Relaxed structures: Mg2ZnN2

One point defect at a time was put into Mg2ZnN2: Mg-on-Zn antisite; Cu interstitial. The perfect cell has 40 atoms. Its lattice was held, and the atoms relaxed.

Mg2ZnN2 (C2/m), relaxed in r2SCAN+rVV10:
{"group": "C2/m", "cell": {"a": 11.068, "b": 3.879, "c": 7.33, "beta": 123.32}, "sites": [["Mg", "4i", 0.0524, 0, 0.2297], ["Mg", "4i", 0.1635, 0.5, 0.0033], ["N", "4i", 0.024, 0.5, 0.308], ["N", "4i", 0.1795, 0, 0.0987], ["Zn", "4i", 0.1411, 0.5, 0.6174]]}

A neutral Mg-on-Zn antisite in Mg2ZnN2 (C2/m), 40-atom cell, relaxed in r2SCAN:
40
Lattice="0 -7.7431 0 4.0589 3.8716 -6.1612 7.0752 -3.8716 6.1354" pbc="T T T"
Mg 3.697 -3.872 -4.795
Mg 3.721 0 -4.752
N 3.075 -1.938 -4.267
N 3.075 1.938 -4.267
Mg 6.573 -3.872 -3.829
Zn 6.501 0 -3.804
Zn 3.127 -5.792 -2.371
Zn 3.127 -1.952 -2.371
N 6.544 -3.872 -1.866
N 6.55 0 -1.908
Mg 5.916 -5.799 -1.393
Mg 5.916 -1.944 -1.393
N 3.965 -5.803 -0.625
N 9.536 -3.872 -0.626
N 3.965 -1.94 -0.625
N 9.535 0 -0.635
Mg 3.763 0 -0.063
Mg 7.391 -7.743 -0.01
Mg 1.807 -5.806 -0.019
Mg 9.317 -5.803 -0.033
Mg 3.759 -3.872 -0.01
Mg 7.363 -3.872 0.027
Mg 1.807 -1.937 -0.019
Mg 9.317 -1.94 -0.033
N 1.574 -7.743 0.565
N 7.163 -5.818 0.605
N 1.606 -3.872 0.615
N 7.163 -1.925 0.605
Mg 5.229 -5.816 1.416
Mg 5.229 -1.927 1.416
N 4.551 -7.743 1.897
N 4.588 -3.872 1.893
Zn 8.02 -5.823 2.334
Zn 8.02 -1.92 2.334
Zn 4.603 -7.743 3.815
Zn 4.633 -3.872 3.789
N 8.058 -9.667 4.223
N 8.058 -5.819 4.223
Mg 7.404 -7.743 4.707
Mg 7.437 -3.872 4.732

A neutral Mg-on-Zn antisite in Mg2ZnN2 (C2/m), 40-atom cell, relaxed in PBEsol:
40
Lattice="0 -7.834 0 3.9948 3.917 -6.087 7.0497 -3.917 6.1184" pbc="T T T"
Mg 3.615 -3.917 -4.736
Mg 3.639 0 -4.692
N 3.036 -1.961 -4.226
N 3.036 1.961 -4.226
Mg 6.482 -3.917 -3.759
Zn 6.423 0 -3.741
Zn 3.098 -5.86 -2.333
Zn 3.098 -1.974 -2.333
N 6.474 -3.917 -1.793
N 6.483 0 -1.848
Mg 5.891 -5.87 -1.347
Mg 5.891 -1.964 -1.347
N 3.932 -5.873 -0.594
N 9.457 -3.917 -0.566
N 3.932 -1.961 -0.594
N 9.457 0 -0.579
Mg 3.748 0 -0.081
Mg 1.776 -5.874 0.028
Mg 9.259 -5.872 -0.027
Mg 3.749 -3.917 -0.032
Mg 1.776 -1.96 0.028
Mg 9.259 -1.962 -0.027
Mg 7.317 -7.834 0.067
Mg 7.286 -3.917 0.113
N 1.56 -7.834 0.556
N 7.107 -5.888 0.633
N 1.594 -3.917 0.611
N 7.107 -1.946 0.633
Mg 5.165 -5.886 1.432
Mg 5.165 -1.948 1.432
N 4.531 -7.834 1.896
N 4.569 -3.917 1.888
Zn 7.962 -5.895 2.353
Zn 7.962 -1.939 2.353
Zn 4.587 -7.834 3.809
Zn 4.62 -3.917 3.779
N 8.01 -9.78 4.237
N 8.01 -5.888 4.237
Mg 7.396 -7.834 4.703
Mg 7.429 -3.917 4.722

A neutral Mg-on-Zn antisite in Mg2ZnN2 (C2/m), 40-atom cell, relaxed in r2SCAN+rVV10:
40
Lattice="0 -7.758 0 4.0237 3.879 -6.1266 7.0441 -3.879 6.1209" pbc="T T T"
Mg 3.657 -3.879 -4.767
Mg 3.679 0 -4.726
N 3.052 -1.942 -4.247
N 3.052 1.942 -4.247
Mg 6.521 -3.879 -3.799
Zn 6.449 0 -3.777
Zn 3.11 -5.803 -2.354
Zn 3.11 -1.955 -2.354
N 6.504 0 -1.883
N 6.498 -3.879 -1.839
Mg 5.889 -5.811 -1.374
Mg 5.889 -1.947 -1.374
N 3.942 -5.815 -0.61
N 9.479 -3.879 -0.6
N 3.942 -1.943 -0.61
N 9.478 0 -0.611
Mg 3.746 0 -0.068
Mg 7.342 -7.758 0.016
Mg 1.791 -5.818 -0.002
Mg 9.266 -5.815 -0.03
Mg 3.742 -3.879 -0.017
Mg 1.791 -1.94 -0.002
Mg 9.266 -1.943 -0.03
Mg 7.315 -3.879 0.055
N 1.565 -7.758 0.562
N 7.12 -5.83 0.61
N 1.595 -3.879 0.609
N 7.12 -1.928 0.61
Mg 5.189 -5.827 1.417
Mg 5.189 -1.931 1.417
N 4.533 -7.758 1.893
N 4.567 -3.879 1.887
Zn 7.97 -5.835 2.338
Zn 7.97 -1.923 2.338
Zn 4.589 -7.758 3.807
Zn 4.617 -3.879 3.779
N 8.015 -9.686 4.224
N 8.015 -5.83 4.224
Mg 7.38 -7.758 4.702
Mg 7.41 -3.879 4.723

A neutral Cu interstitial in Mg2ZnN2 (C2/m), 40-atom cell, relaxed in r2SCAN:
41
Lattice="0 -7.7431 0 4.0589 3.8716 -6.1612 7.0752 -3.8716 6.1354" pbc="T T T"
Mg 3.702 -3.83 -4.705
Mg 3.722 0.041 -4.681
N 3.016 -1.845 -4.277
N 3.016 1.927 -4.277
Zn 6.572 -3.83 -3.876
Zn 6.486 0.041 -3.738
Zn 3.08 -5.594 -2.355
Zn 3.08 -2.066 -2.355
Cu 4.708 -3.83 -2.268
N 6.581 -3.83 -1.893
N 6.593 0.041 -1.852
Mg 5.973 -5.837 -1.306
Mg 5.973 -1.823 -1.306
N 9.517 -3.83 -0.675
N 3.984 -5.749 -0.568
N 3.984 -1.912 -0.568
N 9.549 0.041 -0.605
Mg 3.744 -7.702 -0.068
Mg 1.791 -5.761 0.017
Mg 9.352 -5.756 -0.047
Mg 7.415 -3.83 0.018
Mg 1.791 -1.899 0.017
Mg 9.352 -1.904 -0.047
Mg 7.445 -7.702 0.059
Mg 3.682 -3.83 0.105
N 1.589 -7.702 0.566
N 7.147 -5.763 0.6
N 7.147 -1.898 0.6
N 1.593 -3.83 0.673
Mg 5.211 -5.755 1.42
Mg 5.211 -1.905 1.42
N 4.551 -7.702 1.876
N 4.573 -3.83 1.945
Zn 8.025 -5.719 2.336
Zn 8.025 -1.941 2.336
Zn 4.687 -7.702 3.752
Zn 4.65 -3.83 3.826
N 8.05 -9.628 4.245
N 8.05 -5.776 4.245
Mg 7.411 -7.702 4.71
Mg 7.439 -3.83 4.753

A neutral Cu interstitial in Mg2ZnN2 (C2/m), 40-atom cell, relaxed in PBEsol:
41
Lattice="0 -7.834 0 3.9948 3.917 -6.087 7.0497 -3.917 6.1184" pbc="T T T"
Mg 3.621 -3.875 -4.655
Mg 3.63 0.042 -4.623
N 2.978 -1.874 -4.229
N 2.978 1.958 -4.229
Zn 6.527 -3.875 -3.831
Zn 6.393 0.042 -3.666
Zn 3.045 -5.66 -2.311
Zn 3.045 -2.09 -2.311
Cu 4.671 -3.875 -2.24
N 6.531 -3.875 -1.848
N 6.502 0.042 -1.783
Mg 5.94 -5.892 -1.275
Mg 5.94 -1.858 -1.275
N 9.445 -3.875 -0.61
N 3.947 -5.81 -0.539
N 3.947 -1.941 -0.539
N 9.467 0.042 -0.545
Mg 3.747 0.042 -0.108
Mg 9.29 -5.827 -0.035
Mg 9.29 -1.923 -0.035
Mg 7.353 -7.792 0.142
Mg 1.758 -5.832 0.07
Mg 3.648 -3.875 0.102
Mg 7.349 -3.875 0.088
Mg 1.758 -1.918 0.07
N 1.583 -7.792 0.562
N 7.094 -5.826 0.63
N 7.094 -1.925 0.63
N 1.572 -3.875 0.675
Mg 5.152 -5.816 1.436
Mg 5.152 -1.934 1.436
N 4.553 -7.792 1.862
N 4.537 -3.875 1.951
Zn 7.964 -5.788 2.358
Zn 7.964 -1.962 2.358
Zn 4.695 -7.792 3.739
Zn 4.626 -3.875 3.825
N 8.001 -9.742 4.263
N 8.001 -5.842 4.263
Mg 7.413 -7.792 4.717
Mg 7.428 -3.875 4.742

A neutral Cu interstitial in Mg2ZnN2 (C2/m), 40-atom cell, relaxed in r2SCAN+rVV10:
41
Lattice="0 -7.758 0 4.0237 3.879 -6.1266 7.0441 -3.879 6.1209" pbc="T T T"
Mg 3.661 -3.838 -4.68
Mg 3.676 0.041 -4.66
N 2.993 -1.85 -4.256
N 2.993 1.933 -4.256
Zn 6.533 -3.838 -3.853
Zn 6.427 0.041 -3.707
Zn 3.061 -5.609 -2.338
Cu 4.675 -3.838 -2.253
Zn 3.061 -2.066 -2.338
N 6.547 -3.838 -1.873
N 6.537 0.041 -1.824
Mg 5.945 -5.842 -1.293
Mg 5.945 -1.833 -1.293
N 3.961 -5.756 -0.556
N 9.464 -3.838 -0.646
N 3.961 -1.919 -0.556
N 9.49 0.041 -0.579
Mg 3.735 0.041 -0.082
Mg 1.776 -5.774 0.034
Mg 9.3 -5.769 -0.042
Mg 7.371 -3.838 0.042
Mg 1.776 -1.901 0.034
Mg 9.3 -1.906 -0.042
Mg 7.389 -7.717 0.088
Mg 3.657 -3.838 0.105
N 1.582 -7.717 0.562
N 7.105 -5.771 0.607
N 7.105 -1.904 0.607
N 1.58 -3.838 0.668
Mg 5.174 -5.764 1.423
Mg 5.174 -1.911 1.423
N 4.54 -7.717 1.867
N 4.545 -3.838 1.944
Zn 7.974 -5.73 2.342
Zn 7.974 -1.945 2.342
Zn 4.679 -7.717 3.743
Zn 4.63 -3.838 3.821
N 8.005 -9.647 4.247
N 8.005 -5.786 4.247
Mg 7.39 -7.717 4.708
Mg 7.412 -3.838 4.744
